Relaxed structures: Cd6ZnSTe6

In Cd6ZnSTe6, one Cd atom in 12 (site 3 of 6) was replaced by Al, Cu or Ga. All runs used one cell of 28 atoms, in which the atoms and the lattice relaxed.

Cd6ZnSTe6 (P1), relaxed in r2SCAN:
28
Lattice="-7.4985 2.2604 -0.0016 -0.0008 9.0388 -0.0001 1.3608 -4.5194 -13.4826" pbc="T T T"
Te -1.39 0 -13.007
Te -1.391 4.52 -13.007
Cd -2.017 -2.259 -11.414
Cd -2.018 2.26 -11.414
Te -4.838 2.261 -10.999
Te -4.838 6.78 -10.999
Cd -5.722 0.001 -9.56
Cd -5.723 4.52 -9.56
S -0.752 -2.259 -9.18
S -0.752 2.26 -9.18
Cd -1.325 0.001 -7.984
Cd -1.325 4.52 -7.984
Te -4.061 0 -7.254
Te -4.062 4.519 -7.254
Cd -4.681 2.26 -5.681
Cd -4.681 6.779 -5.681
Te -0.007 0 -5.464
Te -0.007 4.519 -5.464
Cd -0.68 2.26 -3.92
Cd -0.681 6.779 -3.92
Te -3.41 2.259 -3.158
Te -3.41 6.779 -3.158
Zn -4.046 4.519 -1.847
Zn -4.046 9.039 -1.847
Te -6.668 4.52 -1.521
Te -6.668 9.04 -1.521
Cd -7.459 2.261 -0.033
Cd -7.459 6.78 -0.033

Cd6ZnSTe6 (P1), relaxed in PBEsol:
28
Lattice="-7.4236 2.2389 -0.002 -0.0016 8.9503 -0.0004 1.3471 -4.4748 -13.3474" pbc="T T T"
Te -1.375 0.001 -12.874
Te -1.376 4.476 -12.874
Cd -1.993 -2.236 -11.298
Cd -1.994 2.239 -11.298
Te -4.785 2.24 -10.889
Te -4.786 6.715 -10.889
Cd -5.668 0.002 -9.468
Cd -5.668 4.477 -9.468
S -0.745 -2.237 -9.083
S -0.746 2.238 -9.083
Cd -1.312 0.001 -7.902
Cd -1.313 4.476 -7.902
Te -4.024 0 -7.185
Te -4.025 4.475 -7.185
Cd -4.635 2.238 -5.627
Cd -4.635 6.713 -5.627
Te -0.006 0.001 -5.409
Te -0.007 4.476 -5.409
Cd -0.674 2.238 -3.881
Cd -0.675 6.713 -3.881
Te -3.376 2.237 -3.129
Te -3.376 6.712 -3.13
Zn -4.005 4.475 -1.83
Zn -4.006 8.95 -1.831
Te -6.606 4.477 -1.507
Te -6.607 8.952 -1.507
Cd -7.385 2.24 -0.031
Cd -7.386 6.715 -0.031

Al substituting for Cd (site 3 of 6) in Cd6ZnSTe6 (P1), 1 in 12, relaxed in r2SCAN:
28
Lattice="-7.4888 2.2752 0.019 -0.0056 9.0822 0.0188 1.3899 -4.5701 -13.4507" pbc="T T T"
Cd -6.031 2.253 -13.359
Te -1.354 0.004 -13.014
Te -1.379 4.49 -13.019
Cd -1.966 -2.301 -11.455
Cd -1.971 2.245 -11.376
Te -4.782 6.779 -10.919
Te -4.774 2.257 -10.832
Cd -5.699 -0.062 -9.504
Cd -5.714 4.549 -9.454
S -0.733 -2.285 -9.196
S -0.753 2.245 -9.121
Cd -1.292 -0.05 -8.034
Cd -1.257 4.543 -8.033
Te -4.079 -0.118 -7.103
Te -4.037 4.644 -7.081
Al -4.734 6.799 -5.68
Cd -4.739 2.261 -5.626
Te -0.051 0.003 -5.436
Te 0.11 4.529 -5.426
Cd -0.658 6.808 -3.889
Cd -0.619 2.255 -3.849
Te -3.481 6.809 -3.305
Te -3.377 2.287 -3.164
Zn -4.047 4.532 -1.87
Zn -4.066 9.098 -1.881
Te -6.676 9.076 -1.458
Te -6.642 4.56 -1.424
Cd -7.453 2.263 0.012

Al substituting for Cd (site 3 of 6) in Cd6ZnSTe6 (P1), 1 in 12, relaxed in PBEsol:
28
Lattice="-7.4148 2.2536 0.0174 -0.0081 8.9874 0.0234 1.3726 -4.5299 -13.3234" pbc="T T T"
Cd -5.98 2.222 -13.229
Te -1.347 -0.002 -12.884
Te -1.37 4.438 -12.886
Cd -1.952 -2.284 -11.347
Cd -1.957 2.215 -11.264
Te -4.738 6.703 -10.812
Te -4.73 2.231 -10.73
Cd -5.646 -0.066 -9.419
Cd -5.663 4.495 -9.363
S -0.731 -2.267 -9.111
S -0.752 2.219 -9.03
Cd -1.282 -0.055 -7.952
Cd -1.25 4.492 -7.947
Te -4.035 -0.104 -7.054
Te -3.996 4.579 -7.027
Cd -4.69 2.233 -5.575
Al -4.686 6.726 -5.623
Te -0.051 0 -5.389
Te 0.088 4.482 -5.374
Cd -0.614 2.228 -3.815
Cd -0.651 6.736 -3.847
Te -3.438 6.741 -3.253
Te -3.343 2.263 -3.136
Zn -4.008 4.487 -1.851
Zn -4.028 9.001 -1.859
Te -6.584 4.515 -1.411
Te -6.616 8.982 -1.439
Cd -7.38 2.242 0.012

Cu substituting for Cd (site 3 of 6) in Cd6ZnSTe6 (P1), 1 in 12, relaxed in r2SCAN:
28
Lattice="-7.4405 2.218 0.027 0.0015 8.8766 0 1.4005 -4.4382 -13.5002" pbc="T T T"
Cd -5.978 2.231 -13.453
Te -1.348 4.42 -13.07
Te -1.328 0.016 -13.048
Cd -1.963 -2.225 -11.444
Cd -1.945 2.224 -11.396
Te -4.767 6.647 -10.993
Te -4.749 2.229 -10.922
Cd -5.629 -0.02 -9.469
Cd -5.624 4.459 -9.429
S -0.726 -2.223 -9.201
S -0.729 2.225 -9.148
Cd -1.353 -0.016 -7.974
Cd -1.297 4.458 -7.911
Te -4.056 -0.164 -7.128
Te -4.018 4.602 -7.102
Cd -4.621 2.215 -5.702
Cu -4.639 6.657 -5.669
Te 0.008 -0.002 -5.477
Te 0.226 4.445 -5.512
Cd -0.706 6.601 -3.956
Cd -0.625 2.276 -3.938
Te -3.466 6.643 -3.364
Te -3.351 2.226 -3.183
Zn -3.988 4.487 -1.891
Zn -3.991 8.822 -1.922
Te -6.596 4.447 -1.497
Te -6.613 8.864 -1.542
Cd -7.408 2.204 -0.009

Cu substituting for Cd (site 3 of 6) in Cd6ZnSTe6 (P1), 1 in 12, relaxed in PBEsol:
28
Lattice="-7.3709 2.1941 0.026 0.0013 8.7804 0.0004 1.3861 -4.3906 -13.3626" pbc="T T T"
Cd -5.924 2.205 -13.314
Te -1.316 0.016 -12.914
Te -1.334 4.372 -12.934
Cd -1.942 -2.2 -11.322
Cd -1.926 2.198 -11.274
Te -4.718 6.574 -10.882
Te -4.701 2.204 -10.812
Cd -5.578 -0.021 -9.37
Cd -5.575 4.409 -9.333
S -0.719 -2.199 -9.102
S -0.722 2.201 -9.05
Cd -1.343 -0.015 -7.888
Cd -1.293 4.408 -7.825
Te -4.02 -0.169 -7.053
Te -3.987 4.558 -7.031
Cd -4.578 2.192 -5.654
Cu -4.6 6.585 -5.611
Te 0.23 4.399 -5.459
Te 0.01 -0.004 -5.42
Cd -0.626 2.254 -3.903
Cd -0.7 6.526 -3.911
Te -3.433 6.572 -3.343
Te -3.323 2.203 -3.156
Zn -3.95 4.441 -1.875
Zn -3.95 8.724 -1.904
Te -6.539 4.4 -1.488
Te -6.551 8.768 -1.527
Cd -7.339 2.181 -0.007

Ga substituting for Cd (site 3 of 6) in Cd6ZnSTe6 (P1), 1 in 12, relaxed in r2SCAN:
28
Lattice="-7.5056 2.2663 0.0084 -0.0078 9.0394 0.0157 1.3762 -4.5443 -13.4822" pbc="T T T"
Te -1.379 -0.012 -13.015
Te -1.383 4.498 -12.999
Cd -2.001 -2.277 -11.422
Cd -2.003 2.237 -11.404
Te -4.821 2.237 -10.962
Te -4.829 6.759 -10.963
Cd -5.72 -0.027 -9.538
Cd -5.717 4.495 -9.524
S -0.744 -2.277 -9.176
S -0.741 2.235 -9.167
Cd -1.323 -0.025 -7.99
Cd -1.312 4.494 -7.989
Te -4.072 -0.046 -7.194
Te -4.056 4.548 -7.192
Cd -4.707 2.254 -5.661
Ga -4.715 6.764 -5.699
Te -0.019 -0.002 -5.457
Te 0.041 4.524 -5.461
Cd -0.669 2.262 -3.907
Cd -0.69 6.774 -3.897
Te -3.405 2.272 -3.158
Te -3.45 6.794 -3.204
Zn -4.054 4.532 -1.853
Zn -4.059 9.046 -1.837
Te -6.672 4.528 -1.5
Te -6.681 9.044 -1.493
Cd -7.464 2.263 -0.013
Cd -7.464 6.782 0.003

Ga substituting for Cd (site 3 of 6) in Cd6ZnSTe6 (P1), 1 in 12, relaxed in PBEsol:
28
Lattice="-7.4239 2.2472 0.0109 -0.0064 8.9673 0.0124 1.3666 -4.5031 -13.3399" pbc="T T T"
Cd -6.013 2.228 -13.316
Te -1.359 -0.002 -12.88
Te -1.369 4.457 -12.875
Cd -1.966 -2.259 -11.316
Cd -1.969 2.225 -11.279
Te -4.756 2.227 -10.824
Te -4.763 6.707 -10.845
Cd -5.654 -0.028 -9.439
Cd -5.65 4.473 -9.417
S -0.733 -2.255 -9.085
S -0.729 2.223 -9.06
Cd -1.299 -0.025 -7.917
Cd -1.278 4.471 -7.913
Te -4.025 -0.042 -7.114
Te -4.001 4.511 -7.105
Ga -4.661 6.713 -5.657
Cd -4.662 2.236 -5.597
Te -0.024 0 -5.398
Te 0.051 4.487 -5.395
Cd -0.651 2.241 -3.858
Cd -0.68 6.724 -3.861
Te -3.425 6.734 -3.198
Te -3.365 2.253 -3.127
Zn -4.012 4.492 -1.841
Zn -4.023 8.972 -1.837
Te -6.604 4.494 -1.466
Te -6.621 8.97 -1.472
Cd -7.388 2.243 -0.005
